Relaxed structures: ZrB2

Hydrostatic pressure was applied to ZrB2. The atoms and the lattice relaxed at each pressure.

ZrB2 (P6/mmm), relaxed in RPBE (VASP):
{"group": "P6/mmm", "cell": {"a": 3.186, "c": 3.563}, "sites": [["B", "2d", "1/3", "2/3", 0.5], ["Zr", "1a", 0, 0, 0]]}

ZrB2 (P6/mmm), at 2.5 GPa, relaxed in RPBE (VASP):
{"group": "P6/mmm", "cell": {"a": 3.176, "c": 3.548}, "sites": [["B", "2d", "1/3", "2/3", 0.5], ["Zr", "1a", 0, 0, 0]]}

ZrB2 (P6/mmm), at 5 GPa, relaxed in RPBE (VASP):
{"group": "P6/mmm", "cell": {"a": 3.165, "c": 3.535}, "sites": [["B", "2d", "1/3", "2/3", 0.5], ["Zr", "1a", 0, 0, 0]]}

ZrB2 (P6/mmm), at 10 GPa, relaxed in RPBE (VASP):
{"group": "P6/mmm", "cell": {"a": 3.146, "c": 3.509}, "sites": [["B", "2d", "1/3", "2/3", 0.5], ["Zr", "1a", 0, 0, 0]]}
